Relaxed structures: Te

The crystal structure of Te was changed from Pm-3m to P3221, C2/m, Pmma or R-3m. The composition was held, and the atoms and the lattice relaxed within each structure's symmetry.

Te (Pm-3m), started as Pm-3m, unstable to distortion according to a learned potential, relaxed in PBE+D3(BJ) (GPAW):
{"group": "Pm-3m", "cell": {"a": 3.143}, "sites": [["Te", "1a", 0, 0, 0]]}

Te (C2/m), unstable to distortion according to a learned potential, relaxed in PBE+D3(BJ) (GPAW):
{"group": "C2/m", "cell": {"a": 7.622, "b": 4.439, "c": 5.51, "beta": 90.32}, "sites": [["Te", "2a", 0, 0, 0], ["Te", "4i", 0.1701, 0.5, 0.3333]]}
